Crystal record: BeCdSn2SbAs3 (Cm)

This crystal was modelled from BeCdSn2As4 (I-42m) by replacing 25% of the As by Sb in an ordered pattern.

Method
Structure relaxed by r2SCAN in a DFT program. Relaxed separately: the hybrid HSE06 and PBEsol.

Computing times, on virtual CPUs of a shared AMD EPYC server
Method | k-points | One run
r2SCAN | 8×8×8 | 2.9 min on 2 CPUs
PBEsol | 8×8×8 | 4.6 min on 1 CPU
HSE06 | 8×8×8 | 97 s on 16 CPUs
One run is the wall time to compute the 8-atom cell from scratch, at fixed geometry with those k-points, plus any analysis of its bands, orbitals and charges, which differs between methods.

Spin-orbit coupling is left out of the properties listed below, though the crystal holds Sb.

Structure
The crystal is monoclinic (Cm). Its primitive cell in POSCAR format:
BeCdSn2SbAs3
1.0
-2.9879 2.9879 5.8318
3.0282 -3.0282 5.8736
2.9911 3.0314 -5.8527
Be Sb As Cd Sn
1 1 3 1 2
Direct
0.0079 0.9792 0
0.8831 0.3332 0
0.665 0.6622 0.5491
0.3385 0.8901 0
0.116 0.1132 0.4509
0.4827 0.5117 0
0.2627 0.7644 0.5186
0.7441 0.2459 0.4814

Be has 3 As at 2.27 to 2.28 and 1 Sb at 2.45 Å; Cd has 3 As at 2.62 to 2.66 and 1 Sb at 2.77 Å; Sn has 3 As at 2.63 to 2.66 and 1 Sb at 2.80 Å.

Stability
At 0 K, r2SCAN finds no imaginary vibration at the zone centre. Its r2SCAN energy of mixing from BeCdSn2As4 and BeCdSn2Sb4 in the I-42m structure is +14 meV/atom.

Properties
Property | Method and value
Band gap (eV) | r2SCAN gives 0.00, HSE06 gives 0.13, PBEsol gives 0.00
Formation energy (eV/atom) | r2SCAN gives −0.165, HSE06 gives −0.166, PBEsol gives −0.070
Volume per atom (Å³) | r2SCAN gives 26.51, HSE06 gives 26.39, PBEsol gives 26.06
Bulk modulus (GPa) | PBEsol gives 57
Shear modulus (GPa) | PBEsol gives 29
Debye temperature from elasticity (K) | PBEsol gives 255

It has no band gap in r2SCAN.